Relaxed structures: ZnSiN2

A uniaxial stress strained ZnSiN2 along [001]. Positive strain is tensile. Indices refer to the conventional cell of the ordered crystal (Pna21). The atoms and the rest of the lattice relaxed, so that the only stress is the imposed one.

ZnSiN2 (Pna21), -1% uniaxial strain along [001], relaxed in PBEsol (GPAW):
{"group": "Pna2_1", "cell": {"a": 5.255, "b": 6.259, "c": 4.982}, "sites": [["N", "4a", 0.0574, 0.601, 0.1446], ["N", "4a", 0.1061, 0.1502, 0.0914], ["Si", "4a", 0.0736, 0.6254, 0.4945], ["Zn", "4a", 0.0836, 0.124, 0.4956]]}

ZnSiN2 (Pna21), -2% uniaxial strain along [001], relaxed in PBEsol (GPAW):
{"group": "Pna2_1", "cell": {"a": 5.265, "b": 6.276, "c": 4.932}, "sites": [["N", "4a", 0.0575, 0.6011, 0.1427], ["N", "4a", 0.1063, 0.1505, 0.091], ["Si", "4a", 0.0736, 0.6257, 0.4949], ["Zn", "4a", 0.0831, 0.1234, 0.4973]]}

ZnSiN2 (Pna21), -3% uniaxial strain along [001], relaxed in PBEsol (GPAW):
{"group": "Pna2_1", "cell": {"a": 5.275, "b": 6.294, "c": 4.882}, "sites": [["N", "4a", 0.0575, 0.6011, 0.1408], ["N", "4a", 0.1066, 0.1509, 0.0905], ["Si", "4a", 0.0736, 0.626, 0.4954], ["Zn", "4a", 0.0826, 0.1227, 0.4992]]}

ZnSiN2 (Pna21), -3% uniaxial strain along [001], other dimensions held, relaxed in PBEsol (GPAW):
{"group": "Pna2_1", "cell": {"a": 5.246, "b": 6.243, "c": 4.882}, "sites": [["N", "4a", 0.0581, 0.6016, 0.1413], ["N", "4a", 0.1062, 0.1503, 0.0912], ["Si", "4a", 0.0739, 0.6258, 0.4952], ["Zn", "4a", 0.0826, 0.1228, 0.4983]]}
